Relaxed structures: AgAl5Se8

Biaxial strain was applied to AgAl5Se8 in the (001) plane. Positive strain is tensile. The atoms and the rest of the lattice relaxed, so that the only stress is the imposed one.

AgAl5Se8 (F-43m), -1.5% biaxial strain in the (001) plane, relaxed in PBE (ABINIT):
{"group": "I-4m2", "cell": {"a": 7.519, "c": 11.056}, "sites": [["Ag", "2c", 0, 0.5, 0.25], ["Al", "2a", 0, 0, 0], ["Al", "8i", 0, 0.2395, 0.6138], ["Se", "8i", 0, 0.23, 0.3874], ["Se", "8i", 0, 0.2659, 0.8643]]}

AgAl5Se8 (F-43m), -3% biaxial strain in the (001) plane, relaxed in PBE (ABINIT):
{"group": "I-4m2", "cell": {"a": 7.404, "c": 12.321}, "sites": [["Ag", "2c", 0, 0.5, 0.25], ["Al", "2a", 0, 0, 0], ["Al", "8i", 0, 0.2557, 0.5824], ["Se", "8i", 0, 0.225, 0.3844], ["Se", "8i", 0, 0.2665, 0.8768]]}

AgAl5Se8 (F-43m), -4.5% biaxial strain in the (001) plane, relaxed in PBE (ABINIT):
{"group": "I-4m2", "cell": {"a": 7.29, "c": 12.716}, "sites": [["Ag", "2c", 0, 0.5, 0.25], ["Al", "2a", 0, 0, 0], ["Al", "8i", 0, 0.2575, 0.5789], ["Se", "8i", 0, 0.2282, 0.387], ["Se", "8i", 0, 0.2639, 0.8776]]}

AgAl5Se8 (F-43m), -4.5% biaxial strain in the (001) plane, other dimensions held, relaxed in PBE (ABINIT):
{"group": "I-4m2", "cell": {"a": 7.29, "c": 10.795}, "sites": [["Ag", "2c", 0, 0.5, 0.25], ["Al", "2a", 0, 0, 0], ["Al", "8i", 0, 0.2404, 0.6164], ["Se", "8i", 0, 0.2334, 0.3887], ["Se", "8i", 0, 0.2629, 0.8624]]}
